Relaxed structures: RhGe

Superlattices of RhGe and RhSi were built with (010) interfaces. Each has n planes of Ge and then n of Si, and n was varied. Each stands free: its atoms and lattice relaxed, so the two kinds of layer share one in-plane lattice. The two pure crystals are given unstrained, in the same structure.

Rh2SiGe (Pmc21), 1 + 1 superlattice, relaxed in PBEsol:
{"group": "Pmc2_1", "cell": {"a": 3.134, "b": 6.439, "c": 5.607}, "sites": [["Ge", "2b", 0.5, 0.308, 0.8133], ["Rh", "2a", 0, 0.4475, 0.5004], ["Rh", "2b", 0.5, 0.045, 0.4955], ["Si", "2a", 0, 0.1905, 0.1908]]}

Rh2SiGe (P21/c), 2 + 2 superlattice, relaxed in PBEsol:
{"group": "P2_1/c", "cell": {"a": 6.522, "b": 6.297, "c": 5.55, "beta": 90.04}, "sites": [["Ge", "4e", 0.1239, 0.0763, 0.6897], ["Rh", "4e", 0.1477, 0.6993, 0.5057], ["Rh", "4e", 0.394, 0.203, 0.9944], ["Si", "4e", 0.3771, 0.5549, 0.8144]]}

Rh2SiGe (Pmc21), 3 + 3 superlattice, relaxed in r2SCAN:
{"group": "Pmc2_1", "cell": {"a": 9.737, "b": 6.358, "c": 5.584}, "sites": [["Ge", "2b", 0.5, 0.3315, 0.1897], ["Ge", "4c", 0.3292, 0.1816, 0.8126], ["Rh", "2a", 0, 0.4551, 0.4957], ["Rh", "2b", 0.5, 0.0525, 0.4973], ["Rh", "4c", 0.1517, 0.048, 0.5059], ["Rh", "4c", 0.3116, 0.4525, 0.4953], ["Si", "2a", 0, 0.1967, 0.8157], ["Si", "4c", 0.1601, 0.3051, 0.187]]}

Rh2SiGe (Pmc21), 3 + 3 superlattice, relaxed in PBEsol:
{"group": "Pmc2_1", "cell": {"a": 9.639, "b": 6.343, "c": 5.575}, "sites": [["Ge", "2b", 0.5, 0.3315, 0.1909], ["Ge", "4c", 0.3297, 0.1825, 0.8126], ["Rh", "2a", 0, 0.4545, 0.4945], ["Rh", "2b", 0.5, 0.0547, 0.4997], ["Rh", "4c", 0.1521, 0.0487, 0.5064], ["Rh", "4c", 0.3117, 0.4509, 0.4941], ["Si", "2a", 0, 0.1975, 0.8147], ["Si", "4c", 0.1603, 0.3041, 0.187]]}
